Relaxed structures: MgRh2PtB

In MgRh2PtB, every Pt atom was replaced by Cu, Pd or Ag. Each began in the structure of MgRh2PtB, and the atoms and the lattice relaxed within its symmetry.

MgRh2PtB (P4/mmm), relaxed in AM05 (VASP):
{"group": "P4/mmm", "cell": {"a": 4.072, "c": 4.089}, "sites": [["B", "1d", 0.5, 0.5, 0.5], ["Mg", "1a", 0, 0, 0], ["Pt", "1c", 0.5, 0.5, 0], ["Rh", "2e", 0, 0.5, 0.5]]}

MgRh2PtB (P4/mmm), relaxed in TM (VASP):
{"group": "P4/mmm", "cell": {"a": 4.088, "c": 4.093}, "sites": [["B", "1d", 0.5, 0.5, 0.5], ["Mg", "1a", 0, 0, 0], ["Pt", "1c", 0.5, 0.5, 0], ["Rh", "2e", 0, 0.5, 0.5]]}

MgRh2PtB (P4/mmm), relaxed in SCAN (GPAW):
{"group": "P4/mmm", "cell": {"a": 4.081, "c": 4.072}, "sites": [["B", "1d", 0.5, 0.5, 0.5], ["Mg", "1a", 0, 0, 0], ["Pt", "1c", 0.5, 0.5, 0], ["Rh", "2e", 0, 0.5, 0.5]]}

MgRh2CuB (P4/mmm), relaxed in PBEsol (our DFT code):
{"group": "P4/mmm", "cell": {"a": 4.066, "c": 3.89}, "sites": [["B", "1d", 0.5, 0.5, 0.5], ["Cu", "1c", 0.5, 0.5, 0], ["Mg", "1a", 0, 0, 0], ["Rh", "2e", 0, 0.5, 0.5]]}

MgRh2CuB (P4/mmm), relaxed in AM05 (VASP):
{"group": "P4/mmm", "cell": {"a": 4.063, "c": 3.891}, "sites": [["B", "1d", 0.5, 0.5, 0.5], ["Cu", "1c", 0.5, 0.5, 0], ["Mg", "1a", 0, 0, 0], ["Rh", "2e", 0, 0.5, 0.5]]}

MgRh2CuB (P4/mmm), relaxed in SCAN (GPAW):
{"group": "P4/mmm", "cell": {"a": 4.07, "c": 3.889}, "sites": [["B", "1d", 0.5, 0.5, 0.5], ["Cu", "1c", 0.5, 0.5, 0], ["Mg", "1a", 0, 0, 0], ["Rh", "2e", 0, 0.5, 0.5]]}

MgRh2CuB (P4/mmm), relaxed in HSE06 (our DFT code):
{"group": "P4/mmm", "cell": {"a": 4.069, "c": 3.916}, "sites": [["B", "1d", 0.5, 0.5, 0.5], ["Cu", "1c", 0.5, 0.5, 0], ["Mg", "1a", 0, 0, 0], ["Rh", "2e", 0, 0.5, 0.5]]}

MgRh2PdB (P4/mmm), relaxed in AM05 (VASP):
{"group": "P4/mmm", "cell": {"a": 4.063, "c": 4.099}, "sites": [["B", "1d", 0.5, 0.5, 0.5], ["Mg", "1a", 0, 0, 0], ["Pd", "1c", 0.5, 0.5, 0], ["Rh", "2e", 0, 0.5, 0.5]]}

MgRh2PdB (P4/mmm), relaxed in SCAN (GPAW):
{"group": "P4/mmm", "cell": {"a": 4.071, "c": 4.109}, "sites": [["B", "1d", 0.5, 0.5, 0.5], ["Mg", "1a", 0, 0, 0], ["Pd", "1c", 0.5, 0.5, 0], ["Rh", "2e", 0, 0.5, 0.5]]}

MgRh2PdB (P4/mmm), relaxed in HSE06 (our DFT code):
{"group": "P4/mmm", "cell": {"a": 4.071, "c": 4.115}, "sites": [["B", "1d", 0.5, 0.5, 0.5], ["Mg", "1a", 0, 0, 0], ["Pd", "1c", 0.5, 0.5, 0], ["Rh", "2e", 0, 0.5, 0.5]]}

MgRh2AgB (P4/mmm), relaxed in PBEsol (our DFT code):
{"group": "P4/mmm", "cell": {"a": 4.083, "c": 4.206}, "sites": [["Ag", "1c", 0.5, 0.5, 0], ["B", "1d", 0.5, 0.5, 0.5], ["Mg", "1a", 0, 0, 0], ["Rh", "2e", 0, 0.5, 0.5]]}

MgRh2AgB (P4/mmm), relaxed in AM05 (VASP):
{"group": "P4/mmm", "cell": {"a": 4.081, "c": 4.198}, "sites": [["Ag", "1c", 0.5, 0.5, 0], ["B", "1d", 0.5, 0.5, 0.5], ["Mg", "1a", 0, 0, 0], ["Rh", "2e", 0, 0.5, 0.5]]}

MgRh2AgB (P4/mmm), relaxed in TM (VASP):
{"group": "P4/mmm", "cell": {"a": 4.096, "c": 4.204}, "sites": [["Ag", "1c", 0.5, 0.5, 0], ["B", "1d", 0.5, 0.5, 0.5], ["Mg", "1a", 0, 0, 0], ["Rh", "2e", 0, 0.5, 0.5]]}

MgRh2AgB (P4/mmm), relaxed in SCAN (GPAW):
{"group": "P4/mmm", "cell": {"a": 4.091, "c": 4.213}, "sites": [["Ag", "1c", 0.5, 0.5, 0], ["B", "1d", 0.5, 0.5, 0.5], ["Mg", "1a", 0, 0, 0], ["Rh", "2e", 0, 0.5, 0.5]]}

MgRh2AgB (P4/mmm), relaxed in HSE06 (our DFT code):
{"group": "P4/mmm", "cell": {"a": 4.089, "c": 4.229}, "sites": [["Ag", "1c", 0.5, 0.5, 0], ["B", "1d", 0.5, 0.5, 0.5], ["Mg", "1a", 0, 0, 0], ["Rh", "2e", 0, 0.5, 0.5]]}

MgRh2CuB (P4/mmm), held on the lattice of MgRh2PtB, relaxed in r2SCAN (our DFT code):
{"group": "P4/mmm", "cell": {"a": 4.094, "c": 4.109}, "sites": [["B", "1d", 0.5, 0.5, 0.5], ["Cu", "1c", 0.5, 0.5, 0], ["Mg", "1a", 0, 0, 0], ["Rh", "2e", 0, 0.5, 0.5]]}

MgRh2CuB (P4/mmm), held on the lattice of MgRh2PtB, relaxed in PBEsol (our DFT code):
{"group": "P4/mmm", "cell": {"a": 4.077, "c": 4.096}, "sites": [["B", "1d", 0.5, 0.5, 0.5], ["Cu", "1c", 0.5, 0.5, 0], ["Mg", "1a", 0, 0, 0], ["Rh", "2e", 0, 0.5, 0.5]]}

MgRh2CuB (P4/mmm), held on the lattice of MgRh2PtB, relaxed in AM05 (VASP):
{"group": "P4/mmm", "cell": {"a": 4.072, "c": 4.089}, "sites": [["B", "1d", 0.5, 0.5, 0.5], ["Cu", "1c", 0.5, 0.5, 0], ["Mg", "1a", 0, 0, 0], ["Rh", "2e", 0, 0.5, 0.5]]}

MgRh2CuB (P4/mmm), held on the lattice of MgRh2PtB, relaxed in SCAN (GPAW):
{"group": "P4/mmm", "cell": {"a": 4.081, "c": 4.073}, "sites": [["B", "1d", 0.5, 0.5, 0.5], ["Cu", "1c", 0.5, 0.5, 0], ["Mg", "1a", 0, 0, 0], ["Rh", "2e", 0, 0.5, 0.5]]}

MgRh2CuB (P4/mmm), held on the lattice of MgRh2PtB, relaxed in HSE06 (our DFT code):
{"group": "P4/mmm", "cell": {"a": 4.08, "c": 4.089}, "sites": [["B", "1d", 0.5, 0.5, 0.5], ["Cu", "1c", 0.5, 0.5, 0], ["Mg", "1a", 0, 0, 0], ["Rh", "2e", 0, 0.5, 0.5]]}
